Relaxed structures: Ag2CdSnS4

In Ag2CdSnS4, a fraction x of the S atoms was replaced by Se. Every composition used one cell of 8 atoms with 4 of these sites, and the atoms and the lattice relaxed.

Ag2CdSnS4 (Pm), relaxed in LDA (VASP):
{"group": "Pm", "cell": {"a": 6.635, "b": 4.005, "c": 6.989, "beta": 90.32}, "sites": [["Ag", "1a", 0.0103, 0, 0.9887], ["Ag", "1a", 0.5185, 0, 0.3388], ["Cd", "1b", 0.9908, 0.5, 0.4853], ["S", "1a", 0.381, 0, 0.9969], ["S", "1a", 0.884, 0, 0.3144], ["S", "1b", 0.3752, 0.5, 0.4979], ["S", "1b", 0.873, 0.5, 0.8272], ["Sn", "1b", 0.5124, 0.5, 0.8154]]}

Ag2CdSnS4 (Pm), relaxed in OFR2 (VASP):
{"group": "Pm", "cell": {"a": 6.735, "b": 4.011, "c": 7.17, "beta": 90.68}, "sites": [["Ag", "1a", 0.0151, 0, 0.9876], ["Ag", "1a", 0.5241, 0, 0.3469], ["Cd", "1b", 0.9845, 0.5, 0.4852], ["S", "1a", 0.3878, 0, 0.9936], ["S", "1a", 0.8862, 0, 0.3086], ["S", "1b", 0.3699, 0.5, 0.5071], ["S", "1b", 0.8661, 0.5, 0.8215], ["Sn", "1b", 0.5114, 0.5, 0.814]]}

Ag2CdSnS4 (Pm), relaxed in HISS (our DFT code):
{"group": "Pm", "cell": {"a": 6.771, "b": 3.983, "c": 7.389, "beta": 90.49}, "sites": [["Ag", "1a", 0.0025, 0, 0.995], ["Ag", "1a", 0.5298, 0, 0.3492], ["Cd", "1b", 0.9867, 0.5, 0.487], ["S", "1a", 0.3928, 0, 0.9789], ["S", "1a", 0.8925, 0, 0.3139], ["S", "1b", 0.3697, 0.5, 0.5183], ["S", "1b", 0.8594, 0.5, 0.8125], ["Sn", "1b", 0.5119, 0.5, 0.8096]]}

Ag2CdSnSeS3 (Pm), relaxed in PBEsol (our DFT code):
{"group": "Pm", "cell": {"a": 6.727, "b": 4.101, "c": 7.174, "beta": 90.71}, "sites": [["Ag", "1a", 0.0182, 0, 0.9723], ["Ag", "1a", 0.5041, 0, 0.3484], ["Cd", "1b", 0.9922, 0.5, 0.4935], ["S", "1a", 0.3871, 0, 0.9914], ["S", "1b", 0.3751, 0.5, 0.5072], ["S", "1b", 0.8721, 0.5, 0.8267], ["Se", "1a", 0.8825, 0, 0.3063], ["Sn", "1b", 0.5139, 0.5, 0.8184]]}

Ag2CdSnSeS3 (Pm), relaxed in HISS (our DFT code) (doubtful: this method may have relaxed the cell to another structure than the given one):
{"group": "Pm", "cell": {"a": 6.767, "b": 4.021, "c": 7.704, "beta": 90.02}, "sites": [["Ag", "1a", 0.0034, 0, 0.976], ["Ag", "1a", 0.5318, 0, 0.384], ["Cd", "1b", 0.9846, 0.5, 0.49], ["S", "1a", 0.3937, 0, 0.969], ["S", "1b", 0.3671, 0.5, 0.5311], ["S", "1b", 0.8583, 0.5, 0.8046], ["Se", "1a", 0.896, 0, 0.301], ["Sn", "1b", 0.5101, 0.5, 0.8087]]}

Ag2CdSnSeS3 (Pm), relaxed in HSE06 (our DFT code) (doubtful: this method may have relaxed the cell to another structure than the given one):
{"group": "Pm", "cell": {"a": 6.781, "b": 4.048, "c": 7.804, "beta": 90.73}, "sites": [["Ag", "1a", 0.5426, 0, 0.6009], ["Ag", "1a", 0.9972, 0, 0.0284], ["Cd", "1b", 0.984, 0.5, 0.5124], ["S", "1a", 0.3875, 0, 0.0329], ["S", "1b", 0.3683, 0.5, 0.4698], ["S", "1b", 0.8579, 0.5, 0.1971], ["Se", "1a", 0.9008, 0, 0.7014], ["Sn", "1b", 0.5069, 0.5, 0.1928]]}

Ag2CdSnSe2S2 (Pm), relaxed in PBEsol (our DFT code):
{"group": "Pm", "cell": {"a": 6.893, "b": 4.08, "c": 7.252, "beta": 90.32}, "sites": [["Ag", "1a", 0.0267, 0, 0.0035], ["Ag", "1a", 0.5286, 0, 0.328], ["Cd", "1b", 0.9749, 0.5, 0.4804], ["S", "1a", 0.3856, 0, 0.9973], ["S", "1a", 0.8831, 0, 0.3124], ["Se", "1b", 0.3669, 0.5, 0.4944], ["Se", "1b", 0.8733, 0.5, 0.8296], ["Sn", "1b", 0.506, 0.5, 0.8187]]}

Ag2CdSnSe2S2 (Pm), relaxed in LDA (VASP):
{"group": "Pm", "cell": {"a": 6.825, "b": 4.057, "c": 7.151, "beta": 90.26}, "sites": [["Ag", "1a", 0.0254, 0, 0.0036], ["Ag", "1a", 0.5272, 0, 0.3255], ["Cd", "1b", 0.9777, 0.5, 0.4808], ["S", "1a", 0.3834, 0, 0.9991], ["S", "1a", 0.8818, 0, 0.3136], ["Se", "1b", 0.3683, 0.5, 0.4907], ["Se", "1b", 0.8756, 0.5, 0.8318], ["Sn", "1b", 0.5059, 0.5, 0.8193]]}

Ag2CdSnSe2S2 (Pm), relaxed in r2SCAN+rVV10 (our DFT code):
{"group": "Pm", "cell": {"a": 6.963, "b": 4.047, "c": 7.348, "beta": 90.7}, "sites": [["Ag", "1a", 0.0317, 0, 0.0065], ["Ag", "1a", 0.5305, 0, 0.3295], ["Cd", "1b", 0.9717, 0.5, 0.4825], ["S", "1a", 0.3902, 0, 0.9921], ["S", "1a", 0.8835, 0, 0.3102], ["Se", "1b", 0.3619, 0.5, 0.5015], ["Se", "1b", 0.8679, 0.5, 0.8267], ["Sn", "1b", 0.5077, 0.5, 0.8155]]}

Ag2CdSnSe2S2 (Pm), relaxed in OFR2 (VASP):
{"group": "Pm", "cell": {"a": 6.932, "b": 4.061, "c": 7.307, "beta": 90.6}, "sites": [["Ag", "1a", 0.0304, 0, 0.0035], ["Ag", "1a", 0.5296, 0, 0.3318], ["Cd", "1b", 0.9722, 0.5, 0.4811], ["S", "1a", 0.389, 0, 0.9949], ["S", "1a", 0.8829, 0, 0.3091], ["Se", "1b", 0.3634, 0.5, 0.4993], ["Se", "1b", 0.8704, 0.5, 0.8277], ["Sn", "1b", 0.5074, 0.5, 0.817]]}

Ag2CdSnSe2S2 (Pm), relaxed in HISS (our DFT code):
{"group": "Pm", "cell": {"a": 6.98, "b": 4.031, "c": 7.501, "beta": 90.34}, "sites": [["Ag", "1a", 0.0214, 0, 0.0087], ["Ag", "1a", 0.5344, 0, 0.3316], ["Cd", "1b", 0.9736, 0.5, 0.4827], ["S", "1a", 0.393, 0, 0.9825], ["S", "1a", 0.8885, 0, 0.3143], ["Se", "1b", 0.3634, 0.5, 0.5115], ["Se", "1b", 0.8627, 0.5, 0.82], ["Sn", "1b", 0.5082, 0.5, 0.813]]}

Ag2CdSnSe2S2 (Pm), relaxed in HSE06 (our DFT code):
{"group": "Pm", "cell": {"a": 7.002, "b": 4.06, "c": 7.55, "beta": 90.16}, "sites": [["Ag", "1a", 0.0214, 0, 0.0032], ["Ag", "1a", 0.5397, 0, 0.3457], ["Cd", "1b", 0.9704, 0.5, 0.4794], ["S", "1a", 0.3915, 0, 0.9843], ["S", "1a", 0.89, 0, 0.3093], ["Se", "1b", 0.362, 0.5, 0.5112], ["Se", "1b", 0.8635, 0.5, 0.8178], ["Sn", "1b", 0.5067, 0.5, 0.8134]]}

Ag2CdSnSe3S (Pm), relaxed in PBEsol (our DFT code):
{"group": "Pm", "cell": {"a": 6.937, "b": 4.151, "c": 7.325, "beta": 90.62}, "sites": [["Ag", "1a", 0.034, 0, 0.9899], ["Ag", "1a", 0.5117, 0, 0.3304], ["Cd", "1b", 0.9792, 0.5, 0.4908], ["S", "1a", 0.3895, 0, 0.993], ["Se", "1a", 0.8801, 0, 0.3074], ["Se", "1b", 0.3677, 0.5, 0.4984], ["Se", "1b", 0.875, 0.5, 0.8336], ["Sn", "1b", 0.5081, 0.5, 0.8209]]}

Ag2CdSnSe3S (Pm), relaxed in HISS (our DFT code) (doubtful: this method may have relaxed the cell to another structure than the given one):
{"group": "Pm", "cell": {"a": 6.989, "b": 4.076, "c": 7.766, "beta": 90.15}, "sites": [["Ag", "1a", 0.0237, 0, 0.9864], ["Ag", "1a", 0.5345, 0, 0.3687], ["Cd", "1b", 0.9718, 0.5, 0.4847], ["S", "1a", 0.3953, 0, 0.9752], ["Se", "1a", 0.891, 0, 0.2996], ["Se", "1b", 0.3599, 0.5, 0.5236], ["Se", "1b", 0.8623, 0.5, 0.8114], ["Sn", "1b", 0.5066, 0.5, 0.8147]]}

Ag2CdSnSe3S (Pm), relaxed in HSE06 (our DFT code) (doubtful: this method may have relaxed the cell to another structure than the given one):
{"group": "Pm", "cell": {"a": 6.992, "b": 4.102, "c": 7.969, "beta": 91.36}, "sites": [["Ag", "1a", 0.0097, 0, 0.0214], ["Ag", "1a", 0.5543, 0, 0.6035], ["Cd", "1b", 0.9729, 0.5, 0.5186], ["S", "1a", 0.3842, 0, 0.0313], ["Se", "1a", 0.9019, 0, 0.7028], ["Se", "1b", 0.3626, 0.5, 0.4753], ["Se", "1b", 0.8598, 0.5, 0.1944], ["Sn", "1b", 0.4999, 0.5, 0.1884]]}

Ag2CdSnSe4 (Pm), relaxed in r2SCAN+rVV10 (our DFT code):
{"group": "Pm", "cell": {"a": 7.03, "b": 4.197, "c": 7.51, "beta": 90.5}, "sites": [["Ag", "1a", 0.0141, 0, 0.983], ["Ag", "1a", 0.5264, 0, 0.3525], ["Cd", "1b", 0.9809, 0.5, 0.4832], ["Se", "1a", 0.3875, 0, 0.9996], ["Se", "1a", 0.8884, 0, 0.3056], ["Se", "1b", 0.3675, 0.5, 0.5064], ["Se", "1b", 0.8697, 0.5, 0.8189], ["Sn", "1b", 0.5107, 0.5, 0.8152]]}

Ag2CdSnSe4 (Pm), relaxed in HISS (our DFT code):
{"group": "Pm", "cell": {"a": 7.057, "b": 4.172, "c": 7.698, "beta": 90.17}, "sites": [["Ag", "1a", 0.0034, 0, 0.9886], ["Ag", "1a", 0.5337, 0, 0.3572], ["Cd", "1b", 0.9818, 0.5, 0.485], ["Se", "1a", 0.3898, 0, 0.9867], ["Se", "1a", 0.8944, 0, 0.3099], ["Se", "1b", 0.3679, 0.5, 0.5145], ["Se", "1b", 0.8635, 0.5, 0.8128], ["Sn", "1b", 0.5108, 0.5, 0.8096]]}

Ag2CdSnSe4 (Pm), relaxed in HSE06 (our DFT code):
{"group": "Pm", "cell": {"a": 7.062, "b": 4.198, "c": 7.803, "beta": 90.24}, "sites": [["Ag", "1a", 0.0011, 0, 0.0185], ["Ag", "1a", 0.5439, 0, 0.6211], ["Cd", "1b", 0.9781, 0.5, 0.5193], ["Se", "1a", 0.3868, 0, 0.0136], ["Se", "1a", 0.8973, 0, 0.6962], ["Se", "1b", 0.367, 0.5, 0.4849], ["Se", "1b", 0.8636, 0.5, 0.1913], ["Sn", "1b", 0.5074, 0.5, 0.1907]]}
